Na5LiSe6 (P-62m)

Na5LiSe6 was built from Na5LiS6 (Amm2; itself made from NaS by substitution) by replacing S by Se.

How was it computed?
Structure relaxed by PBEsol in the program VASP. Also run on that structure: r2SCAN+rVV10 (VASP). Relaxed separately: the machine-learned potential PET-MAD-S 1.6.

Computing times, on virtual CPUs of a shared server
Method | k-points | One run
PBEsol (VASP) | 5×4×4 | 2.2 min on 1 CPU
r2SCAN+rVV10 (VASP) | 5×4×4 | 5.5 min on 2 CPUs
PET-MAD-S 1.6 | n/a | under 1 s on 1 CPU
One run is the wall time to compute the 12-atom cell from scratch, at fixed geometry with those k-points, plus any analysis of its bands, orbitals and charges, which differs between methods.

A machine-learned potential finds that this structure, once disturbed, distorts and gains at least 8 meV per atom. The density of states is a broadened average over interpolated bands, and can be 20% or more from the value at the Fermi level itself. PBEsol: This metal's phonons change too much with the k-mesh or smearing to give. The k-mesh alone can make changes of about 3% in the density of states, so its trend here is hardly resolved.

Where are the atoms?
The crystal is hexagonal (P-62m). Its primitive cell in fractional coordinates:
a, b, c = 5.489, 7.849, 7.849 Å; α, β, γ = 120°, 90°, 90°
Li 0.5 0.6667 0.6667
Na 0 0.3259 0.3259
Na 0 0.6667 0.0075
Na 0 0.0075 0.6667
Na 0.5 0.3333 0
Na 0.5 0 0.3333
Se 0.7245 0.9847 0.9847
Se 0.2755 0.9847 0.9847
Se 0.7245 0.3487 0.6667
Se 0.2755 0.3487 0.6667
Se 0.2755 0.6667 0.3487
Se 0.7245 0.6667 0.3487

What does the calculation predict?
Property | PBEsol | PET-MAD-S 1.6 | r2SCAN+rVV10
Formation energy (eV/atom) | −0.793 | −0.978 | n/a
Volume per atom (Å³) | 24.40 | 25.04 | n/a
Density of states within 0.4 eV of E_F (states/eV per atom) | 0.29 | n/a | 0.18

It has no band gap in PBEsol, and the states at the Fermi level are mainly Se p.

What is known of its stability?
At 0 K, PBEsol finds it unstable, with imaginary vibration at the zone centre (down to 77i cm⁻¹).